Relaxed structures: WMoGeSi3

A uniaxial stress strained WMoGeSi3 along [100]. Positive strain is tensile. Indices refer to the conventional cell of the ordered crystal (Amm2). The atoms and the rest of the lattice relaxed, so that the only stress is the imposed one.

WMoGeSi3 (Amm2), +1% uniaxial strain along [100], relaxed in PBE (VASP):
{"group": "Amm2", "cell": {"a": 4.65, "b": 4.596, "c": 7.956}, "sites": [["Ge", "2b", 0.5, 0, 0.1666], ["Mo", "2b", 0.5, 0, 0.5005], ["Si", "2a", 0, 0, 0.3379], ["Si", "2a", 0, 0, 0.6636], ["Si", "2b", 0.5, 0, 0.8353], ["W", "2a", 0, 0, 0.9961]]}

WMoGeSi3 (Amm2), +2% uniaxial strain along [100], relaxed in PBE (VASP):
{"group": "Amm2", "cell": {"a": 4.696, "b": 4.591, "c": 7.945}, "sites": [["Ge", "2b", 0.5, 0, 0.1665], ["Mo", "2b", 0.5, 0, 0.5004], ["Si", "2a", 0, 0, 0.3378], ["Si", "2a", 0, 0, 0.6635], ["Si", "2b", 0.5, 0, 0.8354], ["W", "2a", 0, 0, 0.9963]]}

WMoGeSi3 (Amm2), +3% uniaxial strain along [100], relaxed in PBE (VASP):
{"group": "Amm2", "cell": {"a": 4.742, "b": 4.586, "c": 7.934}, "sites": [["Ge", "2b", 0.5, 0, 0.1664], ["Mo", "2b", 0.5, 0, 0.5003], ["Si", "2a", 0, 0, 0.3378], ["Si", "2a", 0, 0, 0.6635], ["Si", "2b", 0.5, 0, 0.8355], ["W", "2a", 0, 0, 0.9965]]}

WMoGeSi3 (Amm2), +3% uniaxial strain along [100], other dimensions held, relaxed in PBE (VASP):
{"group": "Amm2", "cell": {"a": 4.742, "b": 4.601, "c": 7.969}, "sites": [["Ge", "2b", 0.5, 0, 0.1663], ["Mo", "2b", 0.5, 0, 0.5003], ["Si", "2a", 0, 0, 0.338], ["Si", "2a", 0, 0, 0.6633], ["Si", "2b", 0.5, 0, 0.8357], ["W", "2a", 0, 0, 0.9963]]}
